Relaxed structures from a DFT study of interstitial Ag in ZrO2 (Pca21)

They can include metastable forms and reference structures, such as a clean host or a free molecule. Learned potentials proposed many of the starting structures, and made any amorphous part.

A periodic cell (AgO64Zr32, charge -1), relaxed in r2SCAN:
97
Lattice="10.5722 0 0 5.2861 -10.1442 0 5.2861 0 -10.1948" pbc="T T T"
Zr 10.676 -8.927 -10.181
Zr 8.021 -1.246 -10.178
Zr 13.523 -6.318 -10.139
Zr 16.237 -8.788 -9.785
O 15.492 -6.841 -9.723
O 14.659 -9.917 -8.977
O 12.014 -5.28 -8.98
O 17.325 -5.186 -8.95
O 9.368 -4.864 -8.964
O 19.938 -9.954 -8.912
O 14.572 -4.689 -8.906
O 6.7 -0.185 -8.927
O 12.084 -0.148 -8.815
O 8.601 -7.232 -8.404
O 11.291 -2.869 -8.382
O 6.039 -2.843 -8.442
O 11.222 -7.991 -8.338
O 8.667 -2.162 -8.339
O 13.914 -2.138 -8.349
O 13.742 -7.143 -8.1
O 16.596 -8.061 -7.866
Zr 13.036 -8.967 -7.662
Zr 10.426 -6.235 -7.705
Zr 15.641 -6.224 -7.689
Zr 7.783 -3.867 -7.66
Zr 13.054 -3.877 -7.68
Zr 5.134 -1.203 -7.681
Zr 10.432 -1.161 -7.656
Zr 18.463 -8.923 -7.512
O 9.209 -9.987 -6.353
O 14.454 -9.937 -6.396
O 11.795 -5.258 -6.422
O 6.514 -5.245 -6.421
O 9.188 -4.856 -6.435
O 14.435 -4.878 -6.382
O 6.531 -0.212 -6.374
O 11.832 -0.224 -6.329
O 9.841 -7.275 -5.928
O 4.589 -2.205 -5.866
O 12.538 -8.009 -5.844
O 7.23 -2.874 -5.826
O 12.515 -2.861 -5.84
O 9.859 -2.129 -5.827
O 15.179 -7.209 -5.723
O 7.314 -8.032 -5.642
Zr 10.756 -8.946 -5.152
Zr 8.085 -6.226 -5.155
Zr 10.761 -3.819 -5.2
Zr 16.028 -8.955 -5.141
Zr 13.38 -6.301 -5.14
Zr 5.437 -3.892 -5.127
Zr 8.076 -1.155 -5.095
Zr 13.4 -1.169 -5.087
O 6.687 -5.244 -3.869
O 12.027 -5.151 -3.929
O 14.636 -4.882 -3.852
O 9.291 -4.737 -3.935
O 9.381 -9.928 -3.846
O 14.623 -9.919 -3.834
O 11.966 -0.221 -3.806
O 6.695 -0.131 -3.785
O 11.403 -7.734 -3.558
O 8.591 -7.14 -3.374
O 3.384 -2.231 -3.361
O 5.926 -7.954 -3.255
O 5.986 -2.886 -3.279
O 11.251 -2.88 -3.291
O 8.588 -2.144 -3.264
O 13.905 -7.225 -3.233
Zr 10.442 -6.012 -2.779
Zr 5.124 -6.217 -2.584
Zr 7.741 -3.887 -2.573
Zr 13.074 -3.859 -2.61
Zr 10.373 -1.183 -2.559
Zr 7.613 -8.935 -2.534
Zr 13.049 -8.932 -2.543
Zr 5.105 -1.202 -2.492
Ag 10.024 -8.367 -1.875
O 3.534 -0.19 -1.467
O 11.812 -5.273 -1.356
O 14.362 -9.947 -1.272
O 6.527 -5.251 -1.331
O 9.203 -4.971 -1.33
O 3.877 -4.851 -1.317
O 1.05 -0.134 -1.26
O 6.457 -0.196 -1.186
O 12.48 -2.894 -0.79
O 12.556 -7.932 -0.677
O 4.591 -7.21 -0.726
O 7.242 -2.895 -0.739
O 4.585 -2.246 -0.695
O 9.838 -2.216 -0.731
O 7.221 -7.965 -0.642
Zr 13.394 -6.182 -0.043
Zr 5.485 -3.917 -0.042
Zr 10.73 -3.931 -0.04
Zr 8.074 -1.18 -0.003

A periodic cell (AgO64Zr32, charge -3), relaxed in r2SCAN:
97
Lattice="10.5722 0 0 5.2861 -10.1442 0 5.2861 0 -10.1948" pbc="T T T"
Zr 13.515 -6.334 -10.16
Zr 8.028 -1.255 -10.184
Zr 13.393 -1.207 -10.162
Zr 16.209 -8.857 -9.852
O 15.467 -6.903 -9.777
O 14.637 -9.953 -8.96
O 11.994 -5.302 -8.957
O 9.347 -4.87 -8.951
O 19.926 -9.971 -8.9
O 17.295 -5.219 -8.931
O 14.565 -4.733 -8.894
O 6.674 -0.226 -8.937
O 12.061 -0.183 -8.764
O 11.2 -8.015 -8.366
O 8.585 -7.218 -8.376
O 6.01 -2.872 -8.42
O 11.266 -2.904 -8.344
O 8.638 -2.181 -8.332
O 13.903 -2.185 -8.305
O 13.731 -7.184 -8.145
O 16.575 -8.073 -7.907
Zr 13.02 -8.998 -7.7
Zr 10.409 -6.258 -7.708
Zr 15.593 -6.266 -7.683
Zr 5.103 -1.23 -7.664
Zr 7.75 -3.881 -7.649
Zr 13.042 -3.927 -7.641
Zr 10.423 -1.174 -7.643
Zr 18.428 -8.91 -7.503
O 9.171 -10.015 -6.356
O 14.42 -9.955 -6.402
O 6.464 -5.255 -6.412
O 11.741 -5.285 -6.386
O 9.162 -4.868 -6.429
O 6.501 -0.235 -6.388
O 14.379 -4.92 -6.349
O 11.792 -0.223 -6.301
O 9.767 -7.334 -5.994
O 12.51 -8.037 -5.947
O 7.214 -2.889 -5.817
O 12.496 -2.856 -5.834
O 4.571 -2.218 -5.839
O 9.838 -2.139 -5.817
O 15.109 -7.242 -5.699
O 7.257 -8.025 -5.647
Zr 10.742 -8.948 -5.178
Zr 8.055 -6.229 -5.162
Zr 10.748 -3.817 -5.183
Zr 15.986 -8.971 -5.109
Zr 5.4 -3.915 -5.104
Zr 8.052 -1.153 -5.082
Zr 13.374 -1.161 -5.067
Zr 13.268 -6.402 -5.01
O 9.323 -9.867 -3.857
O 6.653 -5.247 -3.864
O 12.025 -5.057 -3.906
O 9.265 -4.713 -3.937
O 14.614 -9.953 -3.849
O 11.461 -7.523 -3.821
O 14.615 -4.888 -3.822
O 11.961 -0.207 -3.795
O 6.676 -0.144 -3.815
O 8.561 -7.099 -3.406
O 5.988 -2.872 -3.27
O 11.248 -2.844 -3.273
O 3.38 -2.192 -3.328
O 5.909 -7.956 -3.233
O 8.576 -2.147 -3.244
O 13.87 -7.219 -3.134
Zr 10.413 -5.993 -2.766
Zr 5.112 -6.224 -2.563
Zr 7.707 -3.877 -2.564
Zr 13.088 -3.835 -2.588
Zr 10.357 -1.154 -2.557
Zr 7.64 -8.902 -2.53
Zr 5.127 -1.114 -2.463
Zr 12.901 -8.928 -2.425
Ag 10.157 -8.414 -2.005
O 3.58 -0.126 -1.408
O 14.392 -9.964 -1.268
O 6.531 -5.284 -1.32
O 11.825 -5.303 -1.344
O 9.213 -4.951 -1.328
O 3.887 -4.845 -1.299
O 1.087 -0.163 -1.26
O 6.561 -0.416 -1.072
O 12.48 -2.922 -0.754
O 4.627 -7.194 -0.686
O 7.27 -2.975 -0.682
O 4.571 -2.258 -0.675
O 9.855 -2.233 -0.712
O 7.231 -8.001 -0.626
O 12.658 -8.006 -0.504
Zr 5.378 -8.955 -0.005
Zr 13.395 -6.196 -0.022
Zr 10.723 -3.961 -0.032
Zr 5.49 -3.922 -0.026

A periodic cell (AgO64Zr32, charge -3), relaxed in r2SCAN:
97
Lattice="10.5722 0 0 5.2861 -10.1442 0 5.2861 0 -10.1948" pbc="T T T"
Zr 16.177 -8.949 -10.161
Zr 18.593 -6.13 -10.174
Zr 15.976 -3.864 -10.186
Zr 11.208 -8.861 -10.054
Zr 13.367 -6.362 -10.119
O 14.704 -9.987 -8.996
O 14.799 -0.009 -8.98
O 11.935 -5.338 -8.906
O 17.226 -5.279 -8.896
O 14.615 -4.879 -8.905
O 9.298 -4.815 -8.926
O 11.955 -0.387 -8.88
O 6.759 -0.345 -8.892
O 6.013 -2.954 -8.353
O 11.293 -2.976 -8.358
O 13.954 -2.288 -8.37
O 8.666 -2.214 -8.37
O 16.505 -8.014 -8.272
O 13.908 -7.14 -8.21
O 11.177 -8.047 -8.1
O 8.564 -7.077 -8.14
Zr 13.101 -8.957 -7.729
Zr 18.344 -8.975 -7.684
Zr 5.183 -1.243 -7.663
Zr 10.428 -1.23 -7.689
Zr 10.369 -6.232 -7.622
Zr 15.698 -6.242 -7.614
Zr 13.05 -3.957 -7.646
Zr 7.779 -3.902 -7.638
O 14.516 -10.005 -6.458
O 9.19 -9.998 -6.45
O 6.583 -0.241 -6.42
O 11.856 -0.23 -6.404
O 6.539 -5.278 -6.333
O 11.819 -5.306 -6.323
O 9.188 -4.858 -6.338
O 14.466 -4.885 -6.33
O 7.275 -7.994 -5.811
O 12.604 -8.017 -5.765
O 15.202 -7.262 -5.813
O 9.898 -7.243 -5.8
O 7.246 -2.911 -5.829
O 12.548 -2.928 -5.819
O 4.623 -2.221 -5.79
O 9.922 -2.232 -5.831
Zr 10.763 -8.989 -5.258
Zr 16.049 -8.993 -5.197
Zr 8.157 -1.213 -5.176
Zr 13.413 -1.215 -5.159
Zr 8.158 -6.29 -5.087
Zr 13.433 -6.301 -5.065
Zr 5.483 -3.927 -5.045
Zr 10.766 -3.935 -5.046
O 9.373 -9.989 -3.926
O 14.655 -9.986 -3.942
O 6.7 -0.279 -3.907
O 12.003 -0.246 -3.869
O 6.8 -5.295 -3.785
O 12.091 -5.296 -3.766
O 14.74 -4.958 -3.775
O 9.441 -4.943 -3.787
O 11.24 -8.019 -3.511
O 5.997 -8 -3.427
O 8.692 -2.256 -3.363
O 8.714 -7.309 -3.301
O 14.013 -7.331 -3.265
O 6.033 -2.908 -3.256
O 11.316 -2.894 -3.275
O 3.378 -2.211 -3.304
Zr 12.964 -8.989 -2.751
Zr 7.785 -8.992 -2.675
Zr 5.136 -1.183 -2.61
Zr 10.415 -1.175 -2.596
Zr 5.244 -6.373 -2.468
Zr 7.843 -3.936 -2.537
Zr 13.078 -3.884 -2.535
Zr 10.506 -6.42 -2.418
O 8.993 -0.047 -1.533
O 9.137 -9.959 -1.378
O 12.082 -7.482 -1.341
O 6.491 -5.167 -1.268
O 9.145 -4.963 -1.251
O 3.854 -4.878 -1.27
O 1.269 -0.153 -1.293
O 6.469 -0.149 -1.335
O 7.061 -7.68 -1.174
O 11.745 -5.089 -1.249
O 4.619 -2.188 -0.758
O 9.875 -2.234 -0.791
O 7.241 -2.886 -0.732
O 1.96 -2.838 -0.712
O 9.751 -7.346 -0.612
O 4.673 -7.137 -0.553
Ag 13.739 -8.632 -0.083
Zr 2.867 -1.151 -0.051
Zr 5.444 -3.894 -0.017
Zr 8.102 -1.236 0.001

A periodic cell (AgO128Zr64, charge +1), relaxed in r2SCAN:
193
Lattice="0 10.1442 10.1948 0 10.1442 -10.1948 -10.5722 10.1442 0" pbc="T T T"
O -1.224 10.329 -8.903
O -3.868 15.031 -8.907
O -6.502 15.4 -8.92
O -9.123 20.077 -8.834
O -1.944 13.027 -8.365
O -7.203 18.048 -8.367
Zr -5.45 14.032 -7.65
Zr -0.166 8.944 -7.634
Zr -2.814 11.332 -7.632
Zr -8.098 16.373 -7.639
O -4.068 15.033 -6.364
O -6.715 15.398 -6.365
O -1.453 10.322 -6.348
O -9.419 20.125 -6.285
O -0.72 7.94 -5.821
O -3.359 12.333 -5.809
O -5.993 13.027 -5.83
O -0.724 13.029 -5.831
O -8.646 17.408 -5.82
O -3.362 17.417 -5.829
O -6.005 18.089 -5.799
O -8.695 22.492 -5.687
Zr -2.497 8.941 -5.098
Zr -5.134 11.33 -5.106
Zr -7.769 14.023 -5.101
Zr -2.489 14.037 -5.102
Zr -10.423 16.385 -5.097
Zr -5.128 16.388 -5.091
Zr -7.779 19.084 -5.061
Zr -10.488 21.492 -5.023
O -1.189 5.234 -3.798
O -3.875 9.951 -3.824
O -6.521 10.325 -3.85
O -1.245 10.311 -3.799
O -9.135 15.026 -3.808
O -3.867 15.021 -3.815
O -6.506 15.403 -3.818
O -1.229 15.403 -3.814
O -9.155 20.112 -3.789
O -3.857 20.105 -3.809
O -6.5 20.487 -3.811
O -9.151 25.17 -3.816
O -1.924 7.942 -3.271
O -4.574 12.323 -3.253
O -7.19 13.006 -3.308
O -1.923 13.01 -3.295
O -9.853 17.434 -3.299
O -4.575 17.41 -3.266
O -7.212 18.124 -3.26
O -1.929 18.104 -3.257
O -7.23 23.189 -3.262
O -9.9 22.461 -3.203
Zr -5.459 8.954 -2.572
Zr -8.128 11.323 -2.648
Zr -2.792 11.314 -2.576
Zr -5.443 14.021 -2.552
Zr -8.112 16.443 -2.587
Zr -2.808 16.4 -2.558
Zr -0.125 3.848 -2.517
Zr -2.792 6.249 -2.545
Zr -0.148 8.974 -2.544
Zr -0.163 14.043 -2.534
Zr -5.433 19.122 -2.542
Zr -8.087 21.484 -2.541
O -1.429 5.258 -1.255
O -4.023 9.92 -1.278
O -6.695 10.301 -1.325
O -1.41 10.351 -1.267
O -4.062 15.035 -1.272
O -9.381 15.158 -1.28
O -1.423 15.422 -1.266
O -6.698 15.48 -1.305
O -9.346 20.108 -1.258
O -4.061 20.103 -1.262
O -6.704 20.489 -1.27
O -9.354 25.181 -1.268
O -8.851 12.654 -1.04
O -5.998 7.921 -0.753
O -0.773 2.869 -0.717
O -3.335 7.249 -0.714
O -0.695 7.979 -0.732
O -3.313 12.342 -0.749
O -5.984 13.076 -0.683
O -0.702 13.057 -0.704
O -8.627 17.431 -0.714
O -3.335 17.407 -0.723
O -5.972 18.126 -0.704
O -0.694 18.119 -0.704
O -8.628 22.479 -0.708
O -3.365 22.483 -0.724
O -5.993 23.177 -0.723
O -8.651 27.55 -0.74
Zr -7.806 14.29 -0.063
Zr -2.505 3.897 -0.001
Zr -5.117 6.242 -0.009
Zr -7.739 8.863 0.035
Zr -2.455 8.952 -0.004
Zr -10.492 11.332 0.017
Zr -4.948 11.307 -0.012
Zr -2.474 14.062 0.001
Zr -10.445 16.446 0.018
Zr -5.096 16.43 -0.004
Zr -7.762 19.121 0
Zr -2.488 19.103 0.009
Zr -10.405 21.484 -0.002
Zr -5.123 21.478 -0.001
Zr -7.765 24.179 -0.005
Zr -10.419 26.543 0.002
Ag -7.602 11.678 0.307
O -6.34 10.192 1.245
O -1.227 5.261 1.289
O -3.769 9.985 1.284
O -1.185 10.334 1.289
O -3.867 15.038 1.281
O -9.162 15.066 1.272
O -6.519 15.433 1.258
O -1.226 15.411 1.281
O -9.137 20.108 1.279
O -3.857 20.106 1.285
O -6.496 20.484 1.278
O -9.153 25.17 1.277
O -4.557 7.269 1.807
O -1.909 7.937 1.81
O -9.888 12.343 1.822
O -4.567 12.338 1.814
O -1.938 13.035 1.81
O -9.859 17.417 1.84
O -4.569 17.413 1.822
O -7.223 18.113 1.845
O -1.932 18.097 1.832
O -9.863 22.48 1.831
O -4.579 22.479 1.83
O -7.219 23.177 1.822
O -9.861 27.544 1.825
O -7.284 13.092 2.034
Zr -2.802 6.257 2.547
Zr -0.154 8.967 2.548
Zr -5.454 14.031 2.547
Zr -0.163 14.027 2.54
Zr -5.445 19.115 2.541
Zr -8.083 21.476 2.537
Zr -0.18 3.901 2.55
Zr -5.407 8.922 2.587
Zr -2.772 11.347 2.572
Zr -8.09 16.427 2.57
Zr -2.807 16.394 2.552
Zr -8.192 11.35 2.812
O -1.427 5.263 3.834
O -4.07 9.968 3.837
O -6.733 10.311 3.846
O -1.429 10.312 3.833
O -9.351 15.024 3.828
O -4.069 15.019 3.832
O -6.688 15.432 3.826
O -1.428 15.4 3.838
O -9.344 20.088 3.821
O -4.08 20.102 3.831
O -6.707 20.477 3.815
O -9.363 25.163 3.835
O -0.734 13.002 4.33
O -0.71 7.95 4.382
O -3.351 12.336 4.39
O -6 13.027 4.405
O -8.639 17.392 4.39
O -3.357 17.398 4.367
O -5.99 18.1 4.372
O -8.633 22.467 4.361
Zr -2.478 8.954 5.111
Zr -5.118 11.333 5.112
Zr -2.472 14.031 5.109
Zr -7.743 14.083 5.102
Zr -10.419 16.4 5.103
Zr -5.113 16.403 5.096
Zr -7.756 19.099 5.073
Zr -10.424 21.46 5.057
O -1.213 10.331 6.386
O -3.853 15.026 6.381
O -6.506 15.406 6.372
O -9.16 20.074 6.366
O -9.871 22.484 6.803
O -4.572 12.333 6.931
O -1.917 13.025 6.932
O -9.871 17.403 6.936
O -4.569 17.4 6.921
O -7.218 18.09 6.903
Zr -2.802 11.336 7.648
Zr -5.451 14.029 7.646
Zr -8.092 16.397 7.634
Zr -0.158 8.963 7.658
O -1.436 10.335 8.942
O -4.072 15.024 8.927
O -6.714 15.404 8.918
O -9.357 20.188 8.95

A periodic cell (AgO128Zr64, charge +3), relaxed in r2SCAN:
193
Lattice="0 10.1442 10.1948 0 10.1442 -10.1948 -10.5722 10.1442 0" pbc="T T T"
O -1.22 10.312 -8.884
O -3.859 15.044 -8.918
O -6.497 15.414 -8.913
O -9.091 20.108 -8.832
O -1.935 13.013 -8.389
O -7.187 18.076 -8.349
Zr -0.171 8.931 -7.622
Zr -2.816 11.333 -7.618
Zr -5.446 14.03 -7.644
Zr -8.089 16.359 -7.632
O -4.062 15.031 -6.367
O -6.708 15.398 -6.359
O -6.754 20.422 -6.365
O -1.461 10.316 -6.336
O -9.435 20.124 -6.278
O -0.727 7.926 -5.836
O -3.369 12.327 -5.8
O -5.993 13.023 -5.812
O -0.737 13.021 -5.841
O -8.649 17.412 -5.833
O -3.361 17.417 -5.83
O -5.991 18.086 -5.81
O -8.723 22.507 -5.696
Zr -2.501 8.935 -5.094
Zr -5.13 11.325 -5.086
Zr -7.759 14.023 -5.092
Zr -2.487 14.033 -5.102
Zr -10.416 16.385 -5.104
Zr -5.121 16.383 -5.089
Zr -7.782 19.074 -5.051
Zr -10.509 21.494 -5.008
O -1.216 5.261 -3.813
O -3.876 9.935 -3.818
O -6.521 10.322 -3.779
O -1.242 10.294 -3.793
O -9.156 15.023 -3.82
O -3.868 15.016 -3.817
O -6.51 15.398 -3.818
O -1.234 15.395 -3.812
O -9.152 20.105 -3.786
O -3.863 20.105 -3.809
O -6.5 20.478 -3.817
O -9.159 25.16 -3.817
O -1.925 7.941 -3.265
O -7.203 13.019 -3.264
O -1.902 12.989 -3.313
O -9.848 17.419 -3.294
O -4.569 17.405 -3.267
O -7.205 18.11 -3.264
O -1.928 18.106 -3.254
O -7.209 23.172 -3.292
O -4.562 12.317 -3.24
O -9.889 22.455 -3.202
Zr -8.151 11.317 -2.695
Zr -0.171 3.899 -2.559
Zr -2.77 11.297 -2.597
Zr -5.421 14.028 -2.552
Zr -8.102 16.427 -2.591
Zr -2.805 16.396 -2.563
Zr -2.789 6.253 -2.544
Zr -5.436 8.909 -2.549
Zr -0.141 8.959 -2.531
Zr -0.157 14.032 -2.53
Zr -5.428 19.119 -2.538
Zr -8.081 21.475 -2.536
O -1.412 5.259 -1.265
O -4.039 9.947 -1.275
O -1.407 10.339 -1.258
O -4.03 15.036 -1.267
O -9.338 15.07 -1.282
O -1.401 15.434 -1.267
O -6.653 15.507 -1.299
O -4.065 20.113 -1.261
O -6.7 20.486 -1.265
O -9.336 25.171 -1.272
O -6.846 10.364 -1.247
O -9.34 20.096 -1.249
O -3.227 12.371 -0.774
O -8.699 12.55 -0.813
O -8.659 27.521 -0.765
O -0.696 2.877 -0.732
O -3.356 7.273 -0.733
O -6.016 7.967 -0.724
O -0.689 7.957 -0.721
O -5.921 13.098 -0.681
O -0.668 13.071 -0.689
O -8.617 17.398 -0.715
O -3.33 17.409 -0.726
O -5.963 18.133 -0.693
O -0.69 18.119 -0.695
O -8.612 22.475 -0.706
O -3.352 22.496 -0.734
O -5.984 23.181 -0.723
Zr -2.488 3.894 0.003
Zr -5.11 6.246 -0.007
Zr -2.439 8.942 0.01
Zr -10.518 11.319 0.045
Zr -4.794 11.398 -0.005
Zr -2.43 14.097 0.011
Zr -7.749 14.328 -0.049
Zr -10.418 16.423 0.015
Zr -5.07 16.444 -0.004
Zr -7.757 19.115 0.004
Zr -2.491 19.105 0.012
Zr -10.39 21.482 0.009
Zr -5.12 21.478 0.008
Zr -7.758 24.177 0
Zr -10.422 26.529 -0.007
Zr -7.811 8.769 0.079
Ag -7.432 11.549 0.267
O -6.293 10.289 1.224
O -1.213 5.256 1.284
O -3.739 10.011 1.295
O -1.162 10.332 1.304
O -9.132 15.064 1.284
O -3.839 15.051 1.289
O -6.493 15.398 1.284
O -1.204 15.419 1.291
O -9.119 20.108 1.292
O -3.85 20.11 1.293
O -6.493 20.485 1.293
O -9.149 25.177 1.278
O -7.33 12.954 1.737
O -4.552 7.288 1.805
O -1.906 7.94 1.816
O -4.511 12.381 1.808
O -1.914 13.036 1.817
O -9.854 17.412 1.835
O -4.56 17.415 1.831
O -7.214 18.102 1.842
O -1.921 18.092 1.836
O -4.573 22.485 1.832
O -7.217 23.184 1.839
O -9.811 27.586 1.78
O -9.9 12.324 1.861
O -9.845 22.476 1.852
Zr -2.793 6.258 2.55
Zr -0.151 14.02 2.548
Zr -5.402 14.053 2.548
Zr -5.442 19.115 2.547
Zr -0.178 3.898 2.554
Zr -5.401 8.918 2.611
Zr -0.14 8.963 2.555
Zr -2.733 11.35 2.599
Zr -8.094 16.439 2.583
Zr -2.789 16.408 2.561
Zr -8.076 21.475 2.558
Zr -8.234 11.341 2.852
O -1.425 5.26 3.832
O -4.076 9.974 3.84
O -9.35 15.018 3.835
O -4.078 15.005 3.826
O -6.693 15.392 3.817
O -1.425 15.388 3.837
O -9.345 20.092 3.833
O -4.084 20.095 3.841
O -9.348 25.166 3.828
O -1.42 10.313 3.857
O -6.706 20.471 3.851
O -6.086 12.952 4.249
O -0.709 7.947 4.386
O -3.374 12.348 4.386
O -0.73 13 4.355
O -8.639 17.388 4.398
O -3.361 17.383 4.38
O -6.001 18.086 4.374
O -8.633 22.454 4.42
Zr -2.478 8.945 5.125
Zr -5.13 11.328 5.106
Zr -2.479 14.03 5.111
Zr -7.751 14.082 5.118
Zr -10.431 16.398 5.11
Zr -5.124 16.396 5.085
Zr -7.758 19.087 5.09
Zr -10.43 21.455 5.08
O -1.217 10.339 6.405
O -3.862 15.043 6.377
O -6.508 15.397 6.364
O -9.172 20.066 6.362
O -4.574 12.348 6.898
O -1.927 13.037 6.929
O -9.869 17.399 6.941
O -4.579 17.41 6.915
O -7.213 18.09 6.928
O -9.871 22.483 6.906
Zr -2.807 11.332 7.647
Zr -8.093 16.376 7.617
Zr -0.165 8.96 7.675
Zr -5.44 14.03 7.657
O -4.059 15.035 8.927
O -6.701 15.417 8.92
O -1.456 10.338 8.959
O -9.395 20.202 8.957

A periodic cell (AgO128Zr64, charge -1), relaxed in r2SCAN:
193
Lattice="0 10.1442 10.1948 0 10.1442 -10.1948 -10.5722 10.1442 0" pbc="T T T"
O -1.288 10.289 -8.871
O -3.865 15.028 -8.925
O -6.505 15.406 -8.936
O -9.255 19.876 -8.833
O -7.22 18.05 -8.364
O -1.978 13.036 -8.32
Zr -5.445 14.037 -7.687
Zr -0.191 8.902 -7.603
Zr -2.831 11.319 -7.62
Zr -8.108 16.383 -7.646
O -4.072 15.028 -6.373
O -6.708 15.4 -6.381
O -1.443 10.313 -6.341
O -9.364 20.084 -6.324
O -5.98 13.017 -5.926
O -0.718 7.928 -5.769
O -3.355 12.327 -5.791
O -8.632 17.394 -5.813
O -3.363 17.409 -5.831
O -6.002 18.088 -5.797
O -0.722 13.056 -5.742
O -8.643 22.475 -5.722
Zr -2.494 8.951 -5.075
Zr -5.157 11.36 -5.088
Zr -7.756 14.02 -5.141
Zr -2.496 14.03 -5.085
Zr -10.409 16.365 -5.071
Zr -5.132 16.383 -5.097
Zr -7.777 19.11 -5.103
Zr -10.414 21.477 -5.093
O -6.505 10.283 -3.862
O -1.16 5.229 -3.785
O -3.868 9.956 -3.808
O -1.225 10.339 -3.81
O -9.084 15.019 -3.789
O -3.876 15.025 -3.815
O -6.5 15.391 -3.826
O -1.23 15.409 -3.808
O -9.149 20.109 -3.81
O -3.867 20.094 -3.813
O -6.505 20.49 -3.817
O -9.144 25.171 -3.813
O -7.045 12.9 -3.526
O -1.932 7.953 -3.251
O -4.547 12.335 -3.25
O -9.849 17.436 -3.288
O -4.579 17.406 -3.271
O -7.215 18.129 -3.263
O -1.937 18.099 -3.263
O -1.947 13.043 -3.239
O -9.888 22.466 -3.232
O -7.228 23.191 -3.247
Zr -8.144 11.36 -2.754
Zr -5.453 8.945 -2.565
Zr -0.152 8.981 -2.563
Zr -2.794 11.324 -2.562
Zr -5.463 14.024 -2.553
Zr -2.808 16.397 -2.558
Zr -8.103 16.451 -2.556
Zr -5.443 19.119 -2.553
Zr -8.092 21.484 -2.556
Zr -2.759 6.222 -2.537
Zr -0.16 14.036 -2.547
Zr -10.548 13.919 -2.426
O -8.728 13.029 -1.593
O -4.047 9.931 -1.264
O -6.702 10.327 -1.336
O -1.418 10.35 -1.269
O -4.063 15.02 -1.278
O -1.424 15.423 -1.266
O -6.69 15.457 -1.305
O -9.353 20.119 -1.28
O -4.067 20.098 -1.264
O -6.704 20.494 -1.278
O -9.359 25.186 -1.268
O -1.428 5.226 -1.236
O -9.413 15.279 -1.232
O -3.334 7.249 -0.715
O -6.006 7.939 -0.745
O -0.708 7.99 -0.738
O -3.338 12.323 -0.711
O -6.001 13.051 -0.684
O -0.706 13.051 -0.713
O -3.344 17.396 -0.731
O -8.627 17.472 -0.69
O -5.974 18.124 -0.707
O -0.698 18.117 -0.702
O -8.632 22.483 -0.72
O -3.32 22.466 -0.714
O -5.977 23.181 -0.726
O -8.658 27.569 -0.722
O -0.634 2.88 -0.576
Zr -2.48 3.881 0.011
Zr -5.121 6.255 -0.021
Zr -7.763 8.931 0.035
Zr -2.478 8.964 -0.012
Zr -5.033 11.308 0.014
Ag -7.852 11.75 0.032
Zr -2.483 14.05 -0.012
Zr -7.833 14.273 0.008
Zr -5.109 16.418 -0.014
Zr -7.759 19.133 -0.001
Zr -2.499 19.094 0.004
Zr -10.412 21.481 -0.014
Zr -5.115 21.478 -0.011
Zr -7.765 24.184 -0.019
Zr -10.422 26.547 0.008
Zr -10.489 11.265 0.149
Zr -10.479 16.47 0.051
O -1.245 5.257 1.311
O -3.799 9.974 1.293
O -6.383 10.198 1.286
O -1.205 10.333 1.273
O -9.213 15.039 1.308
O -3.885 15.026 1.271
O -1.24 15.389 1.274
O -6.54 15.494 1.263
O -9.15 20.11 1.255
O -3.875 20.09 1.29
O -6.489 20.488 1.271
O -9.151 25.148 1.271
O -4.562 7.257 1.808
O -1.916 7.926 1.793
O -1.951 13.028 1.798
O -4.578 17.405 1.82
O -1.946 18.06 1.824
O -9.875 22.471 1.815
O -4.573 22.476 1.808
O -7.217 23.174 1.787
O -4.601 12.324 1.851
O -9.859 17.415 1.862
O -7.241 18.135 1.874
O -9.913 27.457 1.882
O -10.033 12.208 2.076
O -7.283 13.208 2.104
Zr -2.807 6.242 2.542
Zr -0.171 8.964 2.53
Zr -0.167 14.027 2.532
Zr -5.445 19.108 2.545
Zr -8.077 21.476 2.513
Zr -0.193 3.875 2.595
Zr -5.416 8.922 2.587
Zr -8.151 11.33 2.602
Zr -2.795 11.354 2.568
Zr -5.478 14.045 2.563
Zr -8.093 16.416 2.577
Zr -2.818 16.371 2.557
O -1.436 5.258 3.846
O -4.065 9.958 3.838
O -6.708 10.33 3.833
O -1.444 10.291 3.805
O -9.358 15.028 3.845
O -4.054 15.023 3.844
O -1.422 15.39 3.842
O -6.686 15.451 3.844
O -9.337 20.065 3.779
O -4.094 20.118 3.845
O -6.714 20.477 3.809
O -9.365 25.146 3.839
O -0.747 12.98 4.291
O -8.634 22.465 4.298
O -0.714 7.945 4.374
O -3.332 12.324 4.414
O -8.637 17.382 4.403
O -3.353 17.413 4.366
O -5.979 18.097 4.378
O -5.952 13.065 4.454
Zr -10.432 21.43 4.989
Zr -2.488 8.95 5.107
Zr -5.124 11.33 5.101
Zr -7.748 14.045 5.087
Zr -2.433 14.022 5.146
Zr -10.419 16.399 5.111
Zr -5.106 16.395 5.106
Zr -7.747 19.087 5.059
O -9.17 20.052 6.317
O -1.218 10.322 6.36
O -3.833 15.021 6.388
O -6.495 15.407 6.381
O -9.886 22.458 6.655
O -4.563 12.327 6.945
O -9.88 17.402 6.945
O -4.557 17.393 6.932
O -7.218 18.083 6.906
O -1.867 13.015 6.988
Zr -2.787 11.329 7.638
Zr -5.442 14.031 7.637
Zr -8.095 16.402 7.639
Zr -0.158 8.981 7.654
O -1.446 10.317 8.937
O -4.068 15.023 8.926
O -6.712 15.409 8.914
O -9.376 20.222 8.892
